Relaxed structures: La2Sb

In La2Sb, every Sb atom was replaced by P, As or Bi. Each began in the structure of La2Sb, and the atoms and the lattice relaxed within its symmetry.

La2Sb (I4/mmm), relaxed in revTPSS (VASP):
{"group": "I4/mmm", "cell": {"a": 4.604, "c": 18.099}, "sites": [["La", "4c", 0, 0.5, 0], ["La", "4e", 0, 0, 0.3207], ["Sb", "4e", 0, 0, 0.1371]]}

La2P (I4/mmm), relaxed in PBEsol (VASP):
{"group": "I4/mmm", "cell": {"a": 4.322, "c": 16.725}, "sites": [["La", "4c", 0, 0.5, 0], ["La", "4e", 0, 0, 0.3192], ["P", "4e", 0, 0, 0.136]]}

La2As (I4/mmm), relaxed in PBEsol (VASP):
{"group": "I4/mmm", "cell": {"a": 4.389, "c": 17.169}, "sites": [["As", "4e", 0, 0, 0.1368], ["La", "4c", 0, 0.5, 0], ["La", "4e", 0, 0, 0.3197]]}

La2Bi (I4/mmm), held on the lattice of La2Sb, relaxed in r2SCAN (VASP):
{"group": "I4/mmm", "cell": {"a": 4.655, "c": 18.295}, "sites": [["Bi", "4e", 0, 0, 0.1388], ["La", "4c", 0, 0.5, 0], ["La", "4e", 0, 0, 0.3212]]}

La2Bi (I4/mmm), held on the lattice of La2Sb, relaxed in PBEsol (VASP):
{"group": "I4/mmm", "cell": {"a": 4.572, "c": 18.01}, "sites": [["Bi", "4e", 0, 0, 0.1383], ["La", "4c", 0, 0.5, 0], ["La", "4e", 0, 0, 0.3209]]}
